Relaxed structures: Ga2AsSb

A uniaxial stress strained Ga2AsSb along [0001]. Positive strain is tensile. Indices refer to the conventional cell of the ordered crystal (R3m). On the cubic axes of the simpler crystal in which As and Sb aren't told apart, [0001] is of the type <111>. The atoms and the rest of the lattice relaxed, so that the only stress is the imposed one.

Ga2AsSb (R3m), -3% uniaxial strain along [0001], relaxed in r2SCAN (VASP):
{"group": "R3m", "cell": {"a": 4.204, "c": 19.87}, "sites": [["As", "3a", 0, 0, 0.8742], ["Ga", "3a", 0, 0, 0.5056], ["Ga", "3a", 0, 0, 0.996], ["Sb", "3a", 0, 0, 0.3743]]}

Ga2AsSb (R3m), -3% uniaxial strain along [0001], relaxed in PBEsol (GPAW):
{"group": "R3m", "cell": {"a": 4.206, "c": 19.865}, "sites": [["As", "3a", 0, 0, 0.1262], ["Ga", "3a", 0, 0, 0.0037], ["Ga", "3a", 0, 0, 0.4945], ["Sb", "3a", 0, 0, 0.6256]]}

Ga2AsSb (R3m), -1.5% uniaxial strain along [0001], relaxed in r2SCAN (VASP):
{"group": "R3m", "cell": {"a": 4.19, "c": 20.177}, "sites": [["As", "3a", 0, 0, 0.1253], ["Ga", "3a", 0, 0, 0.0045], ["Ga", "3a", 0, 0, 0.4949], ["Sb", "3a", 0, 0, 0.6253]]}

Ga2AsSb (R3m), -1.5% uniaxial strain along [0001], relaxed in PBEsol (GPAW):
{"group": "R3m", "cell": {"a": 4.191, "c": 20.172}, "sites": [["As", "3a", 0, 0, 0.1256], ["Ga", "3a", 0, 0, 0.0042], ["Ga", "3a", 0, 0, 0.495], ["Sb", "3a", 0, 0, 0.6251]]}

Ga2AsSb (R3m), +1.5% uniaxial strain along [0001], relaxed in r2SCAN (VASP):
{"group": "R3m", "cell": {"a": 4.167, "c": 20.792}, "sites": [["As", "3a", 0, 0, 0.1244], ["Ga", "3a", 0, 0, 0.0054], ["Ga", "3a", 0, 0, 0.4956], ["Sb", "3a", 0, 0, 0.6246]]}

Ga2AsSb (R3m), +1.5% uniaxial strain along [0001], relaxed in PBEsol (GPAW):
{"group": "R3m", "cell": {"a": 4.165, "c": 20.787}, "sites": [["As", "3a", 0, 0, 0.1246], ["Ga", "3a", 0, 0, 0.0052], ["Ga", "3a", 0, 0, 0.4959], ["Sb", "3a", 0, 0, 0.6244]]}

Ga2AsSb (R3m), +3% uniaxial strain along [0001], relaxed in r2SCAN (VASP):
{"group": "R3m", "cell": {"a": 4.157, "c": 21.099}, "sites": [["As", "3a", 0, 0, 0.876], ["Ga", "3a", 0, 0, 0.5041], ["Ga", "3a", 0, 0, 0.9943], ["Sb", "3a", 0, 0, 0.3757]]}

Ga2AsSb (R3m), +3% uniaxial strain along [0001], relaxed in PBEsol (GPAW):
{"group": "R3m", "cell": {"a": 4.153, "c": 21.094}, "sites": [["As", "3a", 0, 0, 0.1242], ["Ga", "3a", 0, 0, 0.0056], ["Ga", "3a", 0, 0, 0.4962], ["Sb", "3a", 0, 0, 0.6241]]}

Ga2AsSb (R3m), +3% uniaxial strain along [0001], other dimensions held, relaxed in r2SCAN (VASP):
{"group": "R3m", "cell": {"a": 4.178, "c": 21.099}, "sites": [["As", "3a", 0, 0, 0.8759], ["Ga", "3a", 0, 0, 0.5041], ["Ga", "3a", 0, 0, 0.9944], ["Sb", "3a", 0, 0, 0.3755]]}

Ga2AsSb (R3m), +3% uniaxial strain along [0001], other dimensions held, relaxed in PBEsol (GPAW):
{"group": "R3m", "cell": {"a": 4.177, "c": 21.094}, "sites": [["As", "3a", 0, 0, 0.1243], ["Ga", "3a", 0, 0, 0.0054], ["Ga", "3a", 0, 0, 0.4961], ["Sb", "3a", 0, 0, 0.6243]]}
